Crystal record: Cu6SnO8 (Fm-3m)

The starting structure is Materials Project mp-1147658.

How was it computed?
VASP relaxed the cell in r2SCAN, with PBE PAW potentials (O, Cu, Sn_d), a 520 eV cutoff, Gaussian smearing of 0.1 eV. A copy was also relaxed with PBEsol (VASP) and the machine-learned potential MACE-MPA-0.

Computing times, on virtual CPUs of a shared Intel Xeon server
Method | k-points | One run
r2SCAN (VASP) | 6×6×6 | not given
PBEsol (VASP) | 6×6×6 | not given
MGGAC (VASP) | 6×6×6 | not given
r2SCAN+D3(BJ) (VASP) | 6×6×6 | not given
MACE-MPA-0 | n/a | under 1 s on 1 CPU
PBEsol+DMFT (w2dynamics) | 8×8×8 | 12 min on 8 CPUs
One run is the wall time to compute the 15-atom cell from scratch, at fixed geometry with those k-points, plus any analysis of its bands, orbitals and charges, which differs between methods. DMFT's k-points and times are for primitive cells, which can have fewer atoms, and one run covers its bands and all the iterations of its loop.

Optical values are for the mean permittivity over polarisations, from direct transitions, broadened by 0.1 eV or more, and lack excitons, local fields and phonons. They have a k-mesh of their own (10×10×10), which can leave them a few per cent off. Free electrons have Gaussian fillings of 0.2 eV here, and an assumed damping of 0.1 eV. In tests on known metals, the reflectance of orange or red light was typically 5 points off, but up to 30 in coloured ones such as copper and gold. The k-mesh alone can make changes of about 3% in the density of states, so its trend here is hardly resolved.

What does the calculation predict?
Property | Method and value
Formation energy (eV/atom) | r2SCAN gives −0.929, PBEsol gives −0.850, MACE-MPA-0 gives −0.926
Volume per atom (Å³) | r2SCAN gives 12.77, PBEsol gives 12.71, MACE-MPA-0 gives 13.39
Reflectance at 589 nm (%) | r2SCAN gives 19.0, PBEsol gives 29.3
Refractive index at 589 nm | r2SCAN gives 2.39, PBEsol gives 2.67

It has no band gap in r2SCAN, and the states at the Fermi level are mainly Cu d and O p. The hybrid HSE06 in the program VASP has no result, as it failed a test of convergence. Dynamical mean-field theory (PBEsol+DMFT in w2dynamics; U = 9.4 eV and J = 0.98 eV on Cu d; a static U of 8 eV on O p) describes the paramagnet at 600 K. Such results depend on U and J, and a gap is typically 0.6 eV off. The paramagnet is an insulator, whose states are 51% Cu d just below the gap and 71% just above. It has a gap of about 2.2 eV and unscreened d moments of up to 0.8 μB.

What is known of its stability?
At 0 K, PBEsol finds no imaginary vibration at the zone centre.

Where are the atoms?
The crystal is cubic (Fm-3m). Its primitive cell in fractional coordinates:
a, b, c = 6.47, 6.47, 6.47 Å; α, β, γ = 60°, 60°, 60°
O 0.1401 0.1401 0.1401
O 0.8599 0.8599 0.8599
O 0.8599 0.4202 0.8599
O 0.1401 0.5798 0.1401
O 0.8599 0.8599 0.4202
O 0.1401 0.1401 0.5798
O 0.4202 0.8599 0.8599
O 0.5798 0.1401 0.1401
Cu 0 0 0.5
Cu 0.5 0 0
Cu 0 0.5 0
Cu 0.5 0.5 0
Cu 0 0.5 0.5
Cu 0.5 0 0.5
Sn 0 0 0